Relaxed structures: SnGe4STe4

In SnGe4STe4, every Sn atom was replaced by Pt or Pb. Each began in the structure of SnGe4STe4, and the atoms and the lattice relaxed within its symmetry.

SnGe4STe4 (R3m), relaxed in rVV10:
{"group": "R3m", "cell": {"a": 4.249, "c": 55.168}, "sites": [["Ge", "3a", 0, 0, 0.0038], ["Ge", "3a", 0, 0, 0.2024], ["Ge", "3a", 0, 0, 0.6031], ["Ge", "3a", 0, 0, 0.8013], ["S", "3a", 0, 0, 0.0988], ["Sn", "3a", 0, 0, 0.4086], ["Te", "3a", 0, 0, 0.2969], ["Te", "3a", 0, 0, 0.4953], ["Te", "3a", 0, 0, 0.6975], ["Te", "3a", 0, 0, 0.8962]]}
